AgCuAlInSe4 (I-4)

This crystal was modelled from AgCuAl2Te4 (I-42m) by replacing 50% of the Al by In in an ordered pattern, then replacing Te by Se.

VASP relaxed the cell in r2SCAN, with PBE PAW potentials (Al, Cu, Se, Ag, In_d), a 500 eV cutoff, Gaussian smearing of 0.02 eV. A copy was also relaxed with the hybrid HSE06 (VASP), PBEsol (GPAW) and PBEsol+U (VASP; U = 4 eV on Cu d).

Computing times, on virtual CPUs of a shared Intel Xeon server
Method | k-points | One run
r2SCAN (VASP) | 5×5×5 | not given
r2SCAN (GPAW) | 5×5×5 | 7.5 min on 6 CPUs
PBEsol (GPAW) | 5×5×5 | 1.8 min on 2 CPUs
PBEsol+U (VASP) | 5×5×5 | not given
r2SCAN+D3(BJ) (GPAW) | 5×5×5 | 4.7 min on 2 CPUs
HSE03 (VASP) | 3×3×3 | not given
HSE06 (VASP) | 3×3×3 | not given
One run is the wall time to compute the 8-atom cell from scratch, at fixed geometry with those k-points, plus any analysis of its bands, orbitals and charges, which differs between methods. Semilocal runs correct the energies, forces and stresses of HSE03 (VASP) and HSE06 (VASP) for a coarse k-mesh, and a single run's time leaves them out.

The HSE06 k-mesh is coarse, which can put its gap about 0.05 eV off.

The crystal is tetragonal (I-4). Its primitive cell in POSCAR format:
AgCuAlInSe4
1.0
-2.8894 2.8894 5.8761
2.8894 -2.8894 5.8761
2.8894 2.8894 -5.8761
In Al Cu Ag Se
1 1 1 1 4
Direct
0.25 0.75 0.5
0.75 0.25 0.5
0.5 0.5 0
0 0 0
0.1245 0.5926 0.9673
0.4074 0.3747 0.5319
0.6253 0.1572 0.0327
0.8428 0.8755 0.4681

Al has 4 Se at 2.41 Å; In has 4 Se at 2.63 Å; Cu has 4 Se at 2.42 Å.

Band gap (eV): r2SCAN gives 0.39, HSE06 gives 1.13, PBEsol gives 0.00, PBEsol+U gives 0.18
Formation energy (eV/atom): r2SCAN gives −0.633, HSE06 gives −0.671, PBEsol gives −0.474
Volume per atom (Å³): r2SCAN gives 24.53, HSE06 gives 24.78, PBEsol gives 24.10, PBEsol+U gives 24.07
Bulk modulus (GPa): r2SCAN gives 62, PBEsol gives 63
Harmonic-mean electron mass (m_e): r2SCAN gives 0.086, HSE06 gives 0.131
Harmonic-mean hole mass (m_e): r2SCAN gives 0.23, HSE06 gives 0.34
Shear modulus (GPa): r2SCAN gives 21, PBEsol gives 20

In r2SCAN the gap is direct; the valence edge is mainly Cu d and Se p.

At 0 K, PBEsol finds no imaginary vibration at the zone centre.